Relaxed structures from a DFT study of C on S's site in WS2 (P63/mmc)

They can include metastable forms and reference structures, such as a clean host or a free molecule. Learned potentials proposed many of the starting structures, and made any amorphous part.

A periodic cell (CS35W18, charge -2), relaxed in r2SCAN+rVV10:
54
Lattice="9.5115 0 0 4.7557 8.2372 0 0 0 12.4942" pbc="T T T"
S 1.587 0.916 1.564
S 4.759 0.914 1.569
S 7.928 0.916 1.564
S 3.173 3.66 1.568
S 6.346 3.659 1.569
S 9.515 3.66 1.564
S 4.757 6.406 1.569
S 7.927 6.405 1.571
S 11.102 6.404 1.568
W 3.167 1.821 3.131
W 6.339 1.823 3.131
W 9.51 1.827 3.126
W 4.755 4.57 3.128
W 7.926 4.566 3.131
W 11.093 4.567 3.13
W 6.336 7.321 3.129
W 9.512 7.313 3.127
W 12.679 7.319 3.129
S 1.585 0.916 4.695
S 4.76 0.91 4.692
S 7.934 0.919 4.694
S 3.175 3.658 4.69
S 6.344 3.659 4.69
S 9.517 3.652 4.694
S 4.757 6.407 4.69
S 7.93 6.405 4.688
S 11.101 6.404 4.69
S 3.141 1.817 7.783
S 6.374 1.824 7.778
S 7.954 4.547 7.79
S 11.069 4.55 7.785
S 4.751 4.571 7.775
S 9.513 7.318 7.781
S 12.693 7.348 7.783
S 6.332 7.351 7.79
C 9.505 1.825 8.265
W 4.769 0.906 9.335
W 1.504 0.967 9.345
W 8.005 0.96 9.348
W 9.517 3.562 9.35
W 3.174 3.662 9.333
W 6.344 3.665 9.334
W 4.762 6.404 9.336
W 7.939 6.412 9.338
W 11.095 6.417 9.336
S 3.168 1.819 10.884
S 6.34 1.826 10.889
S 4.752 4.569 10.891
S 7.932 4.565 10.89
S 11.09 4.572 10.888
S 6.338 7.33 10.888
S 9.514 7.32 10.889
S 12.681 7.319 10.89
S 9.504 1.82 11.042

A periodic cell (CS35W18), relaxed in r2SCAN+rVV10:
54
Lattice="9.5115 0 0 4.7557 8.2372 0 0 0 12.4942" pbc="T T T"
S 1.591 0.913 1.56
S 4.758 0.915 1.561
S 7.925 0.913 1.559
S 3.174 3.662 1.563
S 6.342 3.661 1.563
S 9.514 3.665 1.559
S 4.758 6.404 1.563
S 7.929 6.407 1.562
S 11.098 6.407 1.562
W 3.166 1.825 3.121
W 6.338 1.825 3.12
W 9.507 1.825 3.112
W 4.752 4.57 3.125
W 7.923 4.57 3.121
W 11.092 4.571 3.121
W 6.337 7.317 3.121
W 9.508 7.317 3.121
W 12.678 7.317 3.121
S 1.583 0.919 4.675
S 4.758 0.917 4.678
S 7.934 0.918 4.676
S 3.17 3.66 4.68
S 6.345 3.659 4.679
S 9.514 3.656 4.677
S 4.757 6.409 4.679
S 7.928 6.407 4.677
S 11.1 6.407 4.678
S 3.142 1.828 7.77
S 6.363 1.832 7.765
S 7.934 4.549 7.768
S 11.082 4.549 7.77
S 4.755 4.574 7.751
S 6.323 7.339 7.766
S 9.507 7.317 7.765
S 12.697 7.337 7.764
C 9.512 1.828 8.385
W 1.556 0.935 9.339
W 4.764 0.935 9.316
W 7.972 0.941 9.328
W 9.515 3.628 9.342
W 3.182 3.667 9.311
W 6.34 3.669 9.312
W 4.762 6.4 9.311
W 7.924 6.406 9.315
W 11.118 6.405 9.315
S 3.18 1.835 10.869
S 6.334 1.836 10.867
S 4.755 4.573 10.877
S 7.913 4.577 10.874
S 11.108 4.578 10.87
S 6.337 7.306 10.873
S 9.507 7.315 10.854
S 12.687 7.309 10.868
S 9.511 1.829 10.991

A periodic cell (CS35W18, charge -1, atomic moments summing to 0.7 μB), relaxed in r2SCAN+rVV10:
54
Lattice="9.5115 0 0 4.7557 8.2372 0 0 0 12.4942" pbc="T T T"
S 1.59 0.913 1.566
S 4.759 0.914 1.568
S 7.927 0.913 1.565
S 3.174 3.66 1.569
S 6.344 3.66 1.569
S 9.515 3.662 1.566
S 4.758 6.405 1.569
S 7.929 6.405 1.568
S 11.101 6.405 1.568
W 3.167 1.823 3.128
W 6.339 1.823 3.128
W 9.509 1.824 3.121
W 4.753 4.569 3.13
W 7.925 4.569 3.128
W 11.094 4.569 3.128
W 6.338 7.317 3.128
W 9.51 7.315 3.127
W 12.679 7.317 3.128
S 1.585 0.916 4.687
S 4.759 0.913 4.687
S 7.934 0.916 4.687
S 3.172 3.658 4.688
S 6.346 3.658 4.688
S 9.516 3.654 4.687
S 4.759 6.407 4.687
S 7.93 6.405 4.686
S 11.1 6.405 4.687
S 3.14 1.823 7.784
S 6.369 1.826 7.782
S 7.943 4.544 7.788
S 11.077 4.547 7.786
S 4.754 4.571 7.773
S 6.325 7.346 7.787
S 9.509 7.316 7.782
S 12.695 7.343 7.783
C 9.51 1.827 8.316
W 4.764 0.919 9.336
W 3.178 3.663 9.332
W 6.341 3.665 9.334
W 4.761 6.401 9.334
W 7.928 6.407 9.335
W 11.106 6.409 9.336
W 1.534 0.949 9.355
W 7.987 0.949 9.351
W 9.517 3.598 9.358
S 3.174 1.828 10.888
S 6.336 1.829 10.889
S 4.753 4.57 10.895
S 7.922 4.57 10.892
S 11.1 4.574 10.89
S 6.337 7.316 10.89
S 9.509 7.316 10.881
S 12.683 7.313 10.889
S 9.509 1.824 11.018

A periodic cell (CS75W38), relaxed in r2SCAN+rVV10:
114
Lattice="-11.0967 -8.2372 0 -12.6819 5.4914 0 -6.341 0 -12.4942" pbc="T T T"
S -15.852 -7.322 -10.941
S -23.779 -4.575 -10.935
S -20.608 -4.576 -10.938
S -17.438 -4.575 -10.941
S -14.268 -4.577 -10.939
S -25.366 -1.831 -10.939
S -22.194 -1.831 -10.939
S -19.023 -1.831 -10.939
S -15.853 -1.831 -10.939
S -12.682 -1.83 -10.939
S -9.512 -1.83 -10.94
S -23.779 0.915 -10.94
S -20.609 0.915 -10.94
S -17.439 0.915 -10.939
S -14.269 0.915 -10.936
S -11.095 0.915 -10.935
S -7.928 0.915 -10.941
S -19.024 3.662 -10.939
S -15.854 3.662 -10.938
W -17.438 -6.406 -9.381
W -14.269 -6.407 -9.376
W -25.364 -3.66 -9.375
W -22.192 -3.661 -9.374
W -19.021 -3.662 -9.375
W -15.854 -3.662 -9.376
W -12.682 -3.66 -9.377
W -23.779 -0.915 -9.378
W -20.608 -0.915 -9.378
W -17.438 -0.915 -9.377
W -14.267 -0.915 -9.376
W -11.096 -0.914 -9.376
W -7.926 -0.913 -9.376
W -22.193 1.832 -9.378
W -19.023 1.832 -9.377
W -15.853 1.832 -9.376
W -12.681 1.831 -9.376
W -9.509 1.832 -9.374
W -17.439 4.578 -9.376
S -15.858 -7.319 -7.813
S -20.607 -4.576 -7.812
S -17.438 -4.582 -7.813
S -14.268 -4.577 -7.814
S -11.097 -4.576 -7.817
S -25.365 -1.829 -7.815
S -22.194 -1.83 -7.816
S -19.023 -1.831 -7.816
S -15.853 -1.832 -7.816
S -12.682 -1.83 -7.816
S -9.511 -1.83 -7.815
S -20.609 0.915 -7.817
S -17.438 0.915 -7.816
S -14.268 0.915 -7.815
S -11.096 0.916 -7.814
S -7.922 0.918 -7.812
S -19.024 3.662 -7.814
S -15.855 3.662 -7.815
S -12.683 3.661 -7.814
S -14.297 -6.398 -4.712
S -11.101 -6.4 -4.728
S -22.203 -3.656 -4.729
S -19.013 -3.691 -4.712
S -15.861 -3.691 -4.713
S -12.675 -3.654 -4.729
S -9.504 -3.659 -4.729
S -20.608 -0.922 -4.728
S -17.435 -0.933 -4.724
S -14.262 -0.919 -4.728
S -11.082 -0.906 -4.724
S -7.905 -0.896 -4.715
S -4.776 -0.895 -4.714
S -19.019 1.82 -4.728
S -15.856 1.829 -4.728
S -12.682 1.838 -4.729
S -9.486 1.839 -4.715
S -14.282 4.586 -4.724
C -6.345 1.826 -4.084
W -12.688 -7.31 -3.164
W -20.622 -4.569 -3.162
W -14.255 -4.568 -3.16
W -11.094 -4.571 -3.168
W -7.924 -4.581 -3.168
W -22.198 -1.829 -3.168
W -19.03 -1.842 -3.164
W -15.843 -1.841 -3.163
W -12.672 -1.825 -3.167
W -9.5 -1.834 -3.164
W -6.34 -1.846 -3.162
W -17.437 0.902 -3.167
W -14.266 0.915 -3.17
W -11.097 0.929 -3.165
W -15.865 3.657 -3.164
W -12.692 3.668 -3.168
W -17.437 -4.613 -3.133
W -7.892 0.935 -3.14
W -4.789 0.932 -3.135
S -14.258 -6.395 -1.597
S -11.097 -6.4 -1.606
S -22.207 -3.653 -1.601
S -19.037 -3.658 -1.598
S -15.837 -3.657 -1.596
S -12.668 -3.65 -1.6
S -9.505 -3.663 -1.605
S -6.338 -3.677 -1.601
S -20.611 -0.918 -1.607
S -17.435 -0.928 -1.609
S -14.259 -0.912 -1.608
S -11.085 -0.906 -1.61
S -7.92 -0.928 -1.6
S -4.759 -0.93 -1.598
S -15.853 1.824 -1.609
S -12.686 1.838 -1.608
S -9.521 1.842 -1.601
S -14.278 4.583 -1.609
S -6.341 1.83 -1.484

A periodic cell (CS75W38), relaxed in r2SCAN+rVV10:
114
Lattice="-11.0967 -8.2372 0 -12.6819 5.4914 0 -6.341 0 -12.4942" pbc="T T T"
S -15.852 -7.321 -10.96
S -23.778 -4.573 -10.959
S -20.607 -4.576 -10.958
S -17.437 -4.574 -10.961
S -14.268 -4.576 -10.96
S -25.365 -1.83 -10.96
S -22.192 -1.831 -10.961
S -19.021 -1.83 -10.961
S -15.852 -1.831 -10.961
S -12.682 -1.831 -10.96
S -9.511 -1.83 -10.959
S -23.78 0.915 -10.961
S -20.608 0.916 -10.962
S -17.437 0.918 -10.961
S -14.269 0.915 -10.959
S -11.094 0.914 -10.958
S -7.927 0.916 -10.96
S -19.023 3.663 -10.959
S -15.852 3.663 -10.96
W -17.438 -6.406 -9.402
W -14.269 -6.407 -9.399
W -25.366 -3.66 -9.399
W -22.193 -3.66 -9.399
W -19.023 -3.661 -9.399
W -15.854 -3.662 -9.399
W -12.684 -3.663 -9.4
W -23.78 -0.916 -9.4
W -20.609 -0.916 -9.401
W -17.438 -0.914 -9.401
W -14.269 -0.917 -9.399
W -11.098 -0.918 -9.398
W -7.927 -0.915 -9.398
W -22.195 1.828 -9.401
W -19.024 1.831 -9.401
W -15.855 1.832 -9.4
W -12.683 1.83 -9.4
W -9.511 1.83 -9.397
W -17.439 4.577 -9.399
S -15.856 -7.319 -7.838
S -20.606 -4.575 -7.837
S -17.437 -4.579 -7.838
S -14.269 -4.576 -7.837
S -11.097 -4.577 -7.839
S -25.364 -1.829 -7.838
S -22.192 -1.828 -7.839
S -19.022 -1.829 -7.84
S -15.854 -1.83 -7.839
S -12.684 -1.832 -7.839
S -9.512 -1.833 -7.84
S -20.608 0.915 -7.84
S -17.438 0.917 -7.84
S -14.268 0.916 -7.84
S -11.098 0.915 -7.839
S -7.922 0.917 -7.837
S -19.023 3.662 -7.838
S -15.853 3.662 -7.838
S -12.681 3.661 -7.839
S -14.306 -6.398 -4.684
S -11.106 -6.402 -4.713
S -22.199 -3.662 -4.71
S -19.012 -3.7 -4.685
S -15.863 -3.695 -4.683
S -12.678 -3.655 -4.708
S -9.502 -3.656 -4.71
S -20.609 -0.926 -4.713
S -17.438 -0.935 -4.706
S -14.262 -0.92 -4.713
S -11.078 -0.904 -4.706
S -7.897 -0.883 -4.681
S -4.782 -0.886 -4.684
S -19.021 1.825 -4.709
S -15.861 1.829 -4.714
S -12.679 1.835 -4.712
S -9.47 1.838 -4.682
S -14.285 4.585 -4.707
C -6.338 1.833 -4.03
W -11.09 -4.571 -3.153
W -7.923 -4.584 -3.152
W -22.201 -1.829 -3.153
W -12.669 -1.822 -3.152
W -17.438 0.905 -3.151
W -14.268 0.917 -3.157
W -12.691 3.666 -3.152
W -12.69 -7.31 -3.144
W -20.619 -4.57 -3.135
W -17.437 -4.614 -3.097
W -14.255 -4.568 -3.137
W -19.027 -1.843 -3.143
W -15.841 -1.839 -3.144
W -9.493 -1.824 -3.144
W -6.338 -1.844 -3.135
W -11.087 0.929 -3.144
W -7.895 0.934 -3.091
W -4.788 0.935 -3.096
W -15.865 3.66 -3.145
S -14.247 -6.392 -1.568
S -11.097 -6.401 -1.593
S -22.214 -3.653 -1.584
S -19.046 -3.651 -1.568
S -9.506 -3.664 -1.593
S -6.34 -3.683 -1.583
S -15.829 -3.648 -1.569
S -12.665 -3.648 -1.585
S -20.616 -0.92 -1.592
S -17.436 -0.928 -1.591
S -14.259 -0.911 -1.593
S -11.088 -0.908 -1.591
S -7.923 -0.942 -1.565
S -4.756 -0.942 -1.568
S -15.854 1.82 -1.593
S -12.691 1.833 -1.595
S -9.535 1.845 -1.564
S -14.28 4.579 -1.591
S -6.34 1.831 -1.436

A periodic cell (CS75W38, charge -1, atomic moments summing to 0.6 μB), relaxed in r2SCAN+rVV10:
114
Lattice="-11.0967 -8.2372 0 -12.6819 5.4914 0 -6.341 0 -12.4942" pbc="T T T"
S -15.852 -7.322 -10.937
S -23.779 -4.575 -10.935
S -20.608 -4.577 -10.935
S -17.438 -4.575 -10.937
S -14.268 -4.577 -10.936
S -25.365 -1.831 -10.936
S -22.194 -1.831 -10.937
S -19.023 -1.831 -10.937
S -15.853 -1.831 -10.936
S -12.682 -1.83 -10.937
S -9.511 -1.829 -10.936
S -23.78 0.915 -10.937
S -20.608 0.915 -10.938
S -17.438 0.916 -10.937
S -14.269 0.915 -10.935
S -11.095 0.915 -10.934
S -7.927 0.915 -10.937
S -19.023 3.662 -10.936
S -15.853 3.662 -10.936
W -17.438 -6.407 -9.377
W -14.269 -6.407 -9.374
W -25.364 -3.661 -9.374
W -22.193 -3.661 -9.374
W -19.022 -3.662 -9.374
W -15.854 -3.662 -9.374
W -12.683 -3.661 -9.375
W -23.779 -0.915 -9.376
W -20.608 -0.916 -9.376
W -17.438 -0.915 -9.375
W -14.268 -0.916 -9.374
W -11.097 -0.916 -9.374
W -7.926 -0.914 -9.374
W -22.194 1.831 -9.376
W -19.023 1.831 -9.376
W -15.853 1.831 -9.374
W -12.682 1.83 -9.375
W -9.51 1.83 -9.372
W -17.438 4.578 -9.374
S -15.856 -7.32 -7.811
S -20.607 -4.576 -7.812
S -17.438 -4.581 -7.811
S -14.268 -4.577 -7.813
S -11.097 -4.576 -7.815
S -25.365 -1.83 -7.813
S -22.193 -1.83 -7.814
S -19.023 -1.831 -7.814
S -15.853 -1.831 -7.813
S -12.683 -1.831 -7.813
S -9.511 -1.831 -7.814
S -20.608 0.915 -7.815
S -17.438 0.916 -7.814
S -14.267 0.916 -7.813
S -11.097 0.915 -7.813
S -7.922 0.917 -7.81
S -19.023 3.662 -7.813
S -15.853 3.662 -7.813
S -12.682 3.661 -7.813
S -14.312 -6.406 -4.699
S -11.106 -6.404 -4.716
S -22.193 -3.663 -4.714
S -19.002 -3.698 -4.7
S -15.876 -3.697 -4.699
S -12.686 -3.661 -4.713
S -9.506 -3.655 -4.716
S -20.607 -0.924 -4.716
S -17.439 -0.926 -4.711
S -14.27 -0.921 -4.716
S -11.088 -0.91 -4.711
S -7.905 -0.879 -4.7
S -4.777 -0.878 -4.7
S -19.023 1.833 -4.713
S -15.859 1.835 -4.716
S -12.677 1.832 -4.716
S -9.471 1.831 -4.701
S -14.278 4.583 -4.711
C -6.344 1.829 -4.159
W -12.691 -7.317 -3.151
W -11.096 -4.572 -3.156
W -7.925 -4.58 -3.156
W -22.199 -1.83 -3.157
W -19.024 -1.84 -3.15
W -15.853 -1.838 -3.15
W -12.679 -1.828 -3.155
W -9.504 -1.826 -3.151
W -17.439 0.911 -3.155
W -14.268 0.916 -3.159
W -11.091 0.92 -3.151
W -15.86 3.665 -3.151
W -12.686 3.664 -3.156
W -20.612 -4.574 -3.146
W -17.439 -4.636 -3.117
W -14.266 -4.574 -3.145
W -6.341 -1.834 -3.145
W -7.875 0.946 -3.119
W -4.809 0.945 -3.117
S -14.264 -6.401 -1.581
S -11.1 -6.403 -1.596
S -22.201 -3.658 -1.591
S -19.031 -3.66 -1.581
S -15.847 -3.659 -1.581
S -12.677 -3.656 -1.591
S -9.508 -3.661 -1.596
S -6.342 -3.669 -1.591
S -20.611 -0.919 -1.596
S -17.439 -0.92 -1.595
S -14.266 -0.914 -1.597
S -11.093 -0.912 -1.596
S -7.924 -0.921 -1.582
S -4.759 -0.922 -1.581
S -15.854 1.829 -1.597
S -12.684 1.832 -1.597
S -9.517 1.836 -1.582
S -14.273 4.578 -1.596
S -6.342 1.83 -1.461

A periodic cell (CS35W18), relaxed in HSE06:
54
Lattice="9.5115 0 0 4.7557 8.2372 0 0 0 12.4942" pbc="T T T"
S 1.589 0.912 1.57
S 4.757 0.914 1.572
S 7.924 0.912 1.569
S 3.172 3.66 1.573
S 6.34 3.66 1.573
S 9.512 3.663 1.569
S 4.756 6.403 1.574
S 7.928 6.406 1.573
S 11.097 6.406 1.572
W 3.166 1.825 3.121
W 6.339 1.825 3.12
W 9.508 1.825 3.112
W 4.752 4.57 3.125
W 7.923 4.57 3.121
W 11.092 4.571 3.121
W 6.337 7.317 3.121
W 9.508 7.317 3.121
W 12.678 7.317 3.121
S 1.581 0.918 4.665
S 4.757 0.916 4.667
S 7.932 0.917 4.666
S 3.169 3.659 4.67
S 6.344 3.658 4.669
S 9.512 3.655 4.667
S 4.756 6.408 4.669
S 7.927 6.405 4.667
S 11.098 6.406 4.668
S 3.143 1.829 7.78
S 6.365 1.833 7.776
S 4.757 4.575 7.761
S 7.935 4.55 7.778
S 11.083 4.55 7.78
S 6.325 7.34 7.776
S 9.508 7.317 7.775
S 12.698 7.338 7.774
C 9.513 1.829 8.395
W 1.556 0.935 9.339
W 4.764 0.935 9.316
W 7.972 0.941 9.329
W 9.515 3.628 9.342
W 3.182 3.667 9.311
W 6.34 3.669 9.312
W 4.762 6.4 9.311
W 7.923 6.406 9.315
W 11.117 6.405 9.315
S 9.508 7.316 10.844
S 3.181 1.836 10.859
S 6.336 1.837 10.857
S 4.756 4.574 10.867
S 7.914 4.578 10.864
S 11.109 4.579 10.86
S 6.338 7.307 10.863
S 12.688 7.31 10.858
S 9.512 1.83 10.98

A periodic cell (CS35W18, charge -1, net moment 1 μB), relaxed in HSE06:
54
Lattice="9.5115 0 0 4.7557 8.2372 0 0 0 12.4942" pbc="T T T"
S 1.589 0.912 1.576
S 4.758 0.913 1.578
S 7.926 0.912 1.576
S 3.172 3.659 1.579
S 6.343 3.659 1.579
S 9.513 3.661 1.576
S 4.757 6.403 1.579
S 7.928 6.404 1.578
S 11.099 6.404 1.578
W 3.168 1.823 3.128
W 6.339 1.823 3.128
W 9.509 1.824 3.121
W 4.753 4.569 3.13
W 7.925 4.569 3.128
W 11.094 4.569 3.128
W 6.339 7.317 3.128
W 9.51 7.315 3.127
W 12.679 7.317 3.128
S 1.584 0.915 4.677
S 4.758 0.912 4.677
S 7.933 0.915 4.676
S 3.171 3.657 4.678
S 6.344 3.657 4.677
S 9.514 3.654 4.677
S 4.757 6.406 4.677
S 7.929 6.404 4.676
S 11.099 6.404 4.677
S 3.141 1.824 7.795
S 6.371 1.827 7.792
S 7.945 4.545 7.798
S 11.078 4.548 7.796
S 4.755 4.572 7.783
S 6.326 7.347 7.797
S 9.51 7.317 7.792
S 12.697 7.344 7.794
C 9.512 1.828 8.327
W 4.764 0.919 9.336
W 3.178 3.663 9.332
W 6.341 3.665 9.334
W 4.761 6.401 9.334
W 7.928 6.406 9.335
W 11.106 6.409 9.336
W 1.534 0.949 9.355
W 7.987 0.949 9.351
W 9.517 3.598 9.358
S 3.175 1.829 10.878
S 6.338 1.83 10.879
S 4.754 4.571 10.885
S 7.923 4.571 10.882
S 11.102 4.575 10.88
S 6.338 7.317 10.88
S 9.51 7.317 10.871
S 12.685 7.314 10.879
S 9.51 1.825 11.008

A periodic cell (CS35W18, charge -2), relaxed in HSE06:
54
Lattice="9.5115 0 0 4.7557 8.2372 0 0 0 12.4942" pbc="T T T"
S 1.587 0.913 1.576
S 4.758 0.913 1.578
S 7.927 0.914 1.577
S 3.171 3.658 1.577
S 6.344 3.658 1.578
S 9.514 3.659 1.577
S 4.756 6.405 1.578
S 7.927 6.404 1.579
S 11.1 6.403 1.578
W 3.168 1.822 3.129
W 6.339 1.824 3.13
W 9.51 1.825 3.125
W 4.754 4.57 3.127
W 7.926 4.568 3.129
W 11.094 4.568 3.129
W 6.338 7.319 3.128
W 9.511 7.314 3.126
W 12.679 7.317 3.129
S 1.584 0.915 4.682
S 4.758 0.91 4.678
S 7.933 0.917 4.681
S 3.173 3.657 4.678
S 6.343 3.659 4.677
S 9.515 3.652 4.681
S 4.757 6.405 4.677
S 7.929 6.404 4.676
S 11.099 6.403 4.677
S 3.142 1.816 7.793
S 6.375 1.822 7.789
S 7.956 4.548 7.8
S 4.753 4.572 7.789
S 11.069 4.551 7.796
S 9.515 7.319 7.79
S 6.334 7.354 7.8
S 12.694 7.351 7.793
C 9.507 1.826 8.271
W 4.769 0.9 9.336
W 1.495 0.972 9.347
W 3.172 3.66 9.334
W 6.346 3.663 9.336
W 4.762 6.407 9.337
W 7.943 6.415 9.339
W 11.091 6.421 9.338
W 8.013 0.964 9.351
W 9.516 3.552 9.352
S 3.167 1.819 10.873
S 6.343 1.825 10.88
S 4.753 4.57 10.88
S 7.935 4.566 10.88
S 11.089 4.572 10.877
S 6.34 7.332 10.878
S 9.516 7.321 10.884
S 12.682 7.322 10.881
S 9.506 1.821 11.041

A periodic cell (CS35W18), relaxed in DD-RSH-CAM:
54
Lattice="9.5115 0 0 4.7557 8.2372 0 0 0 12.4942" pbc="T T T"
S 1.59 0.912 1.567
S 4.757 0.915 1.567
S 7.924 0.913 1.566
S 3.172 3.661 1.569
S 6.341 3.661 1.569
S 9.513 3.664 1.566
S 4.757 6.404 1.569
S 7.928 6.406 1.568
S 11.098 6.406 1.567
W 3.166 1.825 3.119
W 6.338 1.825 3.119
W 9.508 1.826 3.112
W 4.752 4.57 3.122
W 7.923 4.57 3.119
W 11.092 4.571 3.119
W 6.337 7.317 3.12
W 9.508 7.317 3.119
W 12.678 7.317 3.119
S 1.582 0.918 4.668
S 4.757 0.916 4.668
S 7.933 0.917 4.668
S 3.17 3.659 4.67
S 6.344 3.658 4.67
S 9.513 3.655 4.669
S 4.756 6.408 4.669
S 7.928 6.406 4.668
S 11.099 6.406 4.668
S 3.142 1.829 7.777
S 6.365 1.833 7.772
S 7.935 4.549 7.775
S 11.083 4.549 7.777
S 4.756 4.574 7.762
S 6.323 7.339 7.773
S 9.508 7.317 7.771
S 12.698 7.338 7.771
C 9.512 1.828 8.406
W 1.557 0.934 9.342
W 4.764 0.936 9.315
W 7.971 0.94 9.331
W 9.515 3.628 9.345
W 3.18 3.666 9.313
W 6.34 3.667 9.314
W 4.761 6.401 9.313
W 7.923 6.406 9.315
W 11.118 6.404 9.315
S 9.508 7.316 10.847
S 3.181 1.835 10.864
S 6.334 1.836 10.861
S 4.756 4.573 10.87
S 7.914 4.579 10.868
S 11.109 4.58 10.865
S 6.338 7.307 10.868
S 12.687 7.309 10.862
S 9.512 1.829 10.984

A periodic cell (CS35W18, charge -1, net moment 1 μB), relaxed in DD-RSH-CAM:
54
Lattice="9.5115 0 0 4.7557 8.2372 0 0 0 12.4942" pbc="T T T"
S 1.59 0.912 1.574
S 4.758 0.914 1.575
S 7.926 0.912 1.574
S 3.173 3.659 1.575
S 6.343 3.659 1.576
S 9.514 3.662 1.574
S 4.758 6.404 1.576
S 7.929 6.405 1.575
S 11.1 6.405 1.575
W 3.168 1.823 3.127
W 6.34 1.824 3.127
W 9.51 1.824 3.121
W 4.753 4.569 3.127
W 7.925 4.569 3.127
W 11.094 4.569 3.127
W 6.339 7.316 3.127
W 9.51 7.316 3.126
W 12.68 7.316 3.127
S 1.584 0.915 4.678
S 4.759 0.913 4.677
S 7.933 0.915 4.678
S 3.172 3.658 4.678
S 6.345 3.658 4.678
S 9.514 3.654 4.678
S 4.758 6.405 4.678
S 7.929 6.404 4.677
S 11.099 6.404 4.677
S 3.138 1.824 7.791
S 6.371 1.827 7.788
S 7.944 4.544 7.795
S 11.077 4.546 7.793
S 4.755 4.572 7.784
S 6.325 7.348 7.794
S 9.51 7.317 7.789
S 12.697 7.345 7.789
C 9.511 1.827 8.329
W 4.762 0.919 9.336
W 3.176 3.663 9.334
W 6.342 3.664 9.335
W 4.761 6.403 9.336
W 7.93 6.408 9.335
W 11.105 6.409 9.336
W 1.535 0.948 9.36
W 7.986 0.948 9.354
W 9.516 3.599 9.363
S 3.176 1.829 10.883
S 6.337 1.829 10.883
S 4.754 4.571 10.888
S 7.922 4.572 10.886
S 11.102 4.575 10.884
S 6.339 7.315 10.885
S 9.51 7.316 10.874
S 12.683 7.313 10.883
S 9.51 1.825 11.009

A periodic cell (CS35W18, charge -2), relaxed in DD-RSH-CAM:
54
Lattice="9.5115 0 0 4.7557 8.2372 0 0 0 12.4942" pbc="T T T"
S 1.588 0.914 1.573
S 4.758 0.914 1.575
S 7.927 0.914 1.573
S 3.172 3.659 1.575
S 6.344 3.659 1.575
S 9.514 3.66 1.573
S 4.757 6.406 1.575
S 7.927 6.404 1.576
S 11.101 6.403 1.575
W 3.168 1.822 3.129
W 6.339 1.824 3.13
W 9.511 1.826 3.125
W 4.754 4.57 3.127
W 7.926 4.568 3.129
W 11.094 4.568 3.129
W 6.338 7.319 3.128
W 9.511 7.314 3.126
W 12.68 7.318 3.128
S 1.584 0.915 4.685
S 4.759 0.91 4.681
S 7.933 0.917 4.684
S 3.173 3.657 4.68
S 6.344 3.659 4.68
S 9.515 3.652 4.683
S 4.757 6.406 4.68
S 7.929 6.405 4.678
S 11.099 6.404 4.68
S 3.141 1.816 7.791
S 6.375 1.823 7.786
S 7.955 4.548 7.798
S 4.752 4.572 7.786
S 11.069 4.55 7.793
S 9.514 7.318 7.789
S 6.333 7.353 7.797
S 12.694 7.351 7.791
C 9.506 1.825 8.272
W 4.769 0.902 9.337
W 1.496 0.971 9.348
W 3.172 3.66 9.334
W 6.346 3.663 9.335
W 4.761 6.406 9.337
W 7.941 6.414 9.339
W 11.093 6.42 9.338
W 8.011 0.963 9.352
W 9.516 3.554 9.353
S 3.167 1.819 10.876
S 6.342 1.826 10.883
S 4.752 4.569 10.883
S 7.934 4.565 10.883
S 11.089 4.572 10.88
S 6.339 7.331 10.881
S 9.515 7.321 10.884
S 12.682 7.321 10.883
S 9.505 1.821 11.041
